Computed properties of Ru2CoPtSi8 (P4mm)

Ru2CoPtSi8 was derived from Ru2CoNiSi8 (P4mm; itself made from CoSi2 by substitution) by replacing Ni by Pt.

Method
VASP relaxed the cell in PBE, with PBE PAW potentials (Si, Co, Ru_pv, Pt), a 450 eV cutoff, Gaussian smearing of 0.1 eV. A copy was also relaxed with the machine-learned potential MACE-MPA-0.

Computing times, on virtual CPUs of a shared server
Method | k-points | One run
PBE (VASP) | 8×8×3 | 3.3 min on 1 CPU
r2SCAN (VASP) | 8×8×3 | 5 min on 4 CPUs
MACE-MPA-0 | n/a | under 1 s on 1 CPU
One run is the wall time to compute the 12-atom cell from scratch, at fixed geometry with those k-points, plus any analysis of its bands, orbitals and charges, which differs between methods.

A machine-learned potential finds that this structure, once disturbed, distorts and gains at least 37 meV per atom. The density of states is a broadened average over interpolated bands, and can be 20% or more from the value at the Fermi level itself. The properties listed below are for a state with no moment on Co.

Structure
The crystal is tetragonal (P4mm). Its primitive cell in JSON:
{"lattice_angstrom": [[3.8403, 0.0, 0.0], [0.0, 3.8403, 0.0], [0.0, 0.0, 12.0615]], "species": ["Si", "Si", "Si", "Si", "Si", "Si", "Si", "Si", "Co", "Pt", "Ru", "Ru"], "fractional": [[0.5, 0.0, 0.3883], [0.5, 0.0, 0.13], [0.0, 0.5, 0.606], [0.0, 0.5, 0.3883], [0.5, 0.0, 0.8762], [0.5, 0.0, 0.606], [0.0, 0.5, 0.13], [0.0, 0.5, 0.8762], [0.0, 0.0, 0.4997], [0.5, 0.5, 0.7381], [0.0, 0.0, 0.0011], [0.5, 0.5, 0.26]]}

Properties
Method | Formation energy (eV/atom) | Volume per atom (Å³) | Bulk modulus (GPa) | Density of states within 0.4 eV of E_F (states/eV per atom)
PBE | −0.362 | 14.82 | n/a | 0.43
MACE-MPA-0 | −0.384 | 14.78 | 166 | n/a

It has no band gap in PBE, and the states at the Fermi level are mainly Ru d and Si p.

Stability
At 0 K, MACE-MPA-0 finds it unstable, with imaginary vibration in a supercell of 48 atoms (down to 130i cm⁻¹).